Relaxed structures: CaTi2O4

In CaTi2O4, one Ca atom in 6 was replaced by Sc or Bi. All runs used one cell of 42 atoms, in which the atoms and the lattice relaxed.

CaTi2O4 (Cmcm), relaxed in r2SCAN+D3(BJ)-ATM:
{"group": "Cmcm", "cell": {"a": 3.062, "b": 9.68, "c": 10.008}, "sites": [["Ca", "4c", 0, 0.1208, 0.25], ["O", "4a", 0, 0, 0], ["O", "4c", 0, 0.4391, 0.25], ["O", "8f", 0, 0.2671, 0.6068], ["Ti", "8f", 0, 0.3763, 0.064]]}

CaTi2O4 (Cmcm), relaxed in HSE12s:
{"group": "Cmcm", "cell": {"a": 3.197, "b": 9.399, "c": 9.886}, "sites": [["Ca", "4c", 0, 0.1237, 0.25], ["O", "4a", 0, 0, 0], ["O", "4c", 0, 0.4413, 0.25], ["O", "8f", 0, 0.2682, 0.604], ["Ti", "8f", 0, 0.3796, 0.0601]]}

Sc substituting for Ca in CaTi2O4 (Cmcm), 1 in 6, relaxed in r2SCAN:
{"group": "Amm2", "cell": {"a": 10.021, "b": 9.178, "c": 9.68}, "sites": [["Ca", "2b", 0.5, 0, 0.2105], ["Ca", "4d", 0, 0.1653, 0.9537], ["Ca", "4e", 0.5, 0.166, 0.7111], ["O", "2a", 0, 0, 0.7732], ["O", "2b", 0.5, 0, 0.8949], ["O", "4c", 0.1422, 0, 0.0676], ["O", "4c", 0.2501, 0, 0.3321], ["O", "4c", 0.3561, 0, 0.5988], ["O", "4d", 0, 0.1547, 0.2891], ["O", "4e", 0.5, 0.1668, 0.3927], ["O", "8f", 0.1358, 0.1577, 0.5608], ["O", "8f", 0.2468, 0.166, 0.834], ["O", "8f", 0.3547, 0.1687, 0.0996], ["Sc", "2a", 0, 0, 0.4609], ["Ti", "4c", 0.1851, 0, 0.7085], ["Ti", "4c", 0.313, 0, 0.9562], ["Ti", "8f", 0.1861, 0.1658, 0.2113], ["Ti", "8f", 0.3141, 0.1666, 0.4545]]}

Sc substituting for Ca in CaTi2O4 (Cmcm), 1 in 6, relaxed in PBEsol:
{"group": "Amm2", "cell": {"a": 10.004, "b": 9.043, "c": 9.67}, "sites": [["Ca", "2b", 0.5, 0, 0.2119], ["Ca", "4d", 0, 0.1653, 0.9517], ["Ca", "4e", 0.5, 0.1662, 0.7128], ["O", "2a", 0, 0, 0.7711], ["O", "2b", 0.5, 0, 0.8959], ["O", "4c", 0.1411, 0, 0.067], ["O", "4c", 0.2513, 0, 0.3315], ["O", "4c", 0.3568, 0, 0.5993], ["O", "4d", 0, 0.1544, 0.2879], ["O", "4e", 0.5, 0.1667, 0.3943], ["O", "8f", 0.1352, 0.1586, 0.5606], ["O", "8f", 0.2481, 0.1665, 0.8334], ["O", "8f", 0.3556, 0.1683, 0.1], ["Sc", "2a", 0, 0, 0.4617], ["Ti", "4c", 0.1846, 0, 0.7084], ["Ti", "4c", 0.3138, 0, 0.9568], ["Ti", "8f", 0.185, 0.1655, 0.2102], ["Ti", "8f", 0.3149, 0.1665, 0.4558]]}

Sc substituting for Ca in CaTi2O4 (Cmcm), 1 in 6, relaxed in r2SCAN+D3(BJ)-ATM:
{"group": "Amm2", "cell": {"a": 9.996, "b": 9.15, "c": 9.656}, "sites": [["Ca", "2b", 0.5, 0, 0.2107], ["Ca", "4d", 0, 0.1653, 0.9535], ["Ca", "4e", 0.5, 0.166, 0.7112], ["O", "2a", 0, 0, 0.7731], ["O", "2b", 0.5, 0, 0.8948], ["O", "4c", 0.1419, 0, 0.0675], ["O", "4c", 0.2498, 0, 0.3322], ["O", "4c", 0.3564, 0, 0.5988], ["O", "4d", 0, 0.1546, 0.2891], ["O", "4e", 0.5, 0.1668, 0.3927], ["O", "8f", 0.1357, 0.158, 0.5609], ["O", "8f", 0.2468, 0.1659, 0.834], ["O", "8f", 0.3551, 0.1685, 0.0997], ["Sc", "2a", 0, 0, 0.4608], ["Ti", "4c", 0.1851, 0, 0.7085], ["Ti", "4c", 0.3131, 0, 0.9565], ["Ti", "8f", 0.1859, 0.1659, 0.211], ["Ti", "8f", 0.3141, 0.1666, 0.4546]]}

Sc substituting for Ca in CaTi2O4 (Cmcm), 1 in 6, relaxed in HSE06:
{"group": "Amm2", "cell": {"a": 9.885, "b": 9.537, "c": 9.467}, "sites": [["Ca", "2b", 0.5, 0, 0.2055], ["Ca", "4d", 0, 0.1662, 0.9561], ["Ca", "4e", 0.5, 0.1656, 0.7083], ["O", "2a", 0, 0, 0.7768], ["O", "2b", 0.5, 0, 0.8946], ["O", "4c", 0.1449, 0, 0.0673], ["O", "4c", 0.2455, 0, 0.3334], ["O", "4c", 0.3549, 0, 0.5993], ["O", "4d", 0, 0.154, 0.2893], ["O", "4e", 0.5, 0.166, 0.3909], ["O", "8f", 0.1375, 0.1554, 0.5604], ["O", "8f", 0.241, 0.167, 0.8365], ["O", "8f", 0.3523, 0.1709, 0.0992], ["Sc", "2a", 0, 0, 0.46], ["Ti", "4c", 0.1886, 0, 0.7118], ["Ti", "4c", 0.3084, 0, 0.9525], ["Ti", "8f", 0.1897, 0.1657, 0.2142], ["Ti", "8f", 0.3102, 0.166, 0.4509]]}

Sc substituting for Ca in CaTi2O4 (Cmcm), 1 in 6, relaxed in HSE12s:
{"group": "Amm2", "cell": {"a": 9.851, "b": 9.522, "c": 9.415}, "sites": [["Ca", "2b", 0.5, 0, 0.2052], ["Ca", "4d", 0, 0.1661, 0.9568], ["Ca", "4e", 0.5, 0.1656, 0.7081], ["O", "2a", 0, 0, 0.7764], ["O", "2b", 0.5, 0, 0.894], ["O", "4c", 0.1447, 0, 0.0673], ["O", "4c", 0.2489, 0, 0.3322], ["O", "4c", 0.3546, 0, 0.5993], ["O", "4d", 0, 0.1538, 0.2897], ["O", "4e", 0.5, 0.1662, 0.3903], ["O", "8f", 0.1376, 0.155, 0.5602], ["O", "8f", 0.2432, 0.1671, 0.8354], ["O", "8f", 0.3519, 0.1711, 0.0993], ["Sc", "2a", 0, 0, 0.4619], ["Ti", "4c", 0.1892, 0, 0.7131], ["Ti", "4c", 0.3086, 0, 0.9528], ["Ti", "8f", 0.1896, 0.1654, 0.2149], ["Ti", "8f", 0.3104, 0.1661, 0.451]]}

Bi substituting for Ca in CaTi2O4 (Cmcm), 1 in 6, relaxed in r2SCAN:
{"group": "Amm2", "cell": {"a": 10.1, "b": 9.286, "c": 9.695}, "sites": [["Bi", "2a", 0, 0, 0.4615], ["Ca", "2b", 0.5, 0, 0.2104], ["Ca", "4d", 0, 0.163, 0.9536], ["Ca", "4e", 0.5, 0.1666, 0.7116], ["O", "2a", 0, 0, 0.7719], ["O", "2b", 0.5, 0, 0.8926], ["O", "4c", 0.1441, 0, 0.0662], ["O", "4c", 0.2505, 0, 0.3353], ["O", "4c", 0.3563, 0, 0.6004], ["O", "4d", 0, 0.1659, 0.2747], ["O", "4e", 0.5, 0.1666, 0.3935], ["O", "8f", 0.1453, 0.1693, 0.5664], ["O", "8f", 0.2501, 0.1683, 0.8333], ["O", "8f", 0.3571, 0.1662, 0.0993], ["Ti", "4c", 0.1899, 0, 0.7142], ["Ti", "4c", 0.3142, 0, 0.9547], ["Ti", "8f", 0.1892, 0.1643, 0.2092], ["Ti", "8f", 0.316, 0.1672, 0.4555]]}

Bi substituting for Ca in CaTi2O4 (Cmcm), 1 in 6, relaxed in PBEsol:
{"group": "Amm2", "cell": {"a": 10.097, "b": 9.132, "c": 9.691}, "sites": [["Bi", "2a", 0, 0, 0.4578], ["Ca", "2b", 0.5, 0, 0.2137], ["Ca", "4d", 0, 0.1629, 0.9526], ["Ca", "4e", 0.5, 0.1664, 0.7128], ["O", "2a", 0, 0, 0.7699], ["O", "2b", 0.5, 0, 0.8941], ["O", "4c", 0.1434, 0, 0.0661], ["O", "4c", 0.2537, 0, 0.3348], ["O", "4c", 0.357, 0, 0.6006], ["O", "4d", 0, 0.1678, 0.2719], ["O", "4e", 0.5, 0.1678, 0.3952], ["O", "8f", 0.1451, 0.1692, 0.5657], ["O", "8f", 0.2511, 0.1675, 0.833], ["O", "8f", 0.3581, 0.1657, 0.1003], ["Ti", "4c", 0.1884, 0, 0.7127], ["Ti", "4c", 0.3157, 0, 0.9567], ["Ti", "8f", 0.1884, 0.1643, 0.2089], ["Ti", "8f", 0.317, 0.1679, 0.4566]]}

Bi substituting for Ca in CaTi2O4 (Cmcm), 1 in 6, relaxed in r2SCAN+D3(BJ)-ATM:
{"group": "Amm2", "cell": {"a": 10.074, "b": 9.258, "c": 9.673}, "sites": [["Bi", "2a", 0, 0, 0.461], ["Ca", "2b", 0.5, 0, 0.2106], ["Ca", "4d", 0, 0.163, 0.9534], ["Ca", "4e", 0.5, 0.1666, 0.7117], ["O", "2a", 0, 0, 0.7717], ["O", "2b", 0.5, 0, 0.8926], ["O", "4c", 0.1439, 0, 0.0661], ["O", "4c", 0.2503, 0, 0.3355], ["O", "4c", 0.3566, 0, 0.6004], ["O", "4d", 0, 0.1662, 0.2745], ["O", "4e", 0.5, 0.1666, 0.3935], ["O", "8f", 0.1451, 0.1694, 0.5664], ["O", "8f", 0.2498, 0.1683, 0.8335], ["O", "8f", 0.3575, 0.1661, 0.0994], ["Ti", "4c", 0.1898, 0, 0.7141], ["Ti", "4c", 0.3143, 0, 0.9548], ["Ti", "8f", 0.1891, 0.1643, 0.2091], ["Ti", "8f", 0.3161, 0.1672, 0.4556]]}

Bi substituting for Ca in CaTi2O4 (Cmcm), 1 in 6, relaxed in HSE06:
{"group": "Amm2", "cell": {"a": 9.968, "b": 9.649, "c": 9.472}, "sites": [["Bi", "2a", 0, 0, 0.4592], ["Ca", "2b", 0.5, 0, 0.2064], ["Ca", "4d", 0, 0.163, 0.9566], ["Ca", "4e", 0.5, 0.1661, 0.7095], ["O", "2a", 0, 0, 0.7734], ["O", "2b", 0.5, 0, 0.8926], ["O", "4c", 0.1466, 0, 0.0664], ["O", "4c", 0.2423, 0, 0.3382], ["O", "4c", 0.3542, 0, 0.6003], ["O", "4d", 0, 0.1656, 0.2768], ["O", "4e", 0.5, 0.1655, 0.3921], ["O", "8f", 0.1466, 0.1703, 0.566], ["O", "8f", 0.2486, 0.1669, 0.8338], ["O", "8f", 0.3554, 0.1658, 0.1], ["Ti", "4c", 0.1922, 0, 0.7146], ["Ti", "4c", 0.3101, 0, 0.9519], ["Ti", "8f", 0.1933, 0.166, 0.2121], ["Ti", "8f", 0.3122, 0.1673, 0.4519]]}

Bi substituting for Ca in CaTi2O4 (Cmcm), 1 in 6, relaxed in HSE12s:
{"group": "Amm2", "cell": {"a": 9.936, "b": 9.619, "c": 9.423}, "sites": [["Bi", "2a", 0, 0, 0.46], ["Ca", "2b", 0.5, 0, 0.2061], ["Ca", "4d", 0, 0.1627, 0.9577], ["Ca", "4e", 0.5, 0.166, 0.7087], ["O", "2a", 0, 0, 0.7734], ["O", "2b", 0.5, 0, 0.8923], ["O", "4c", 0.1468, 0, 0.067], ["O", "4c", 0.2436, 0, 0.3375], ["O", "4c", 0.354, 0, 0.5998], ["O", "4d", 0, 0.166, 0.2773], ["O", "4e", 0.5, 0.1657, 0.3912], ["O", "8f", 0.1465, 0.1699, 0.5659], ["O", "8f", 0.2495, 0.1666, 0.8335], ["O", "8f", 0.355, 0.166, 0.0998], ["Ti", "4c", 0.1923, 0, 0.7151], ["Ti", "4c", 0.3103, 0, 0.9522], ["Ti", "8f", 0.1932, 0.1667, 0.2129], ["Ti", "8f", 0.3123, 0.1673, 0.4517]]}
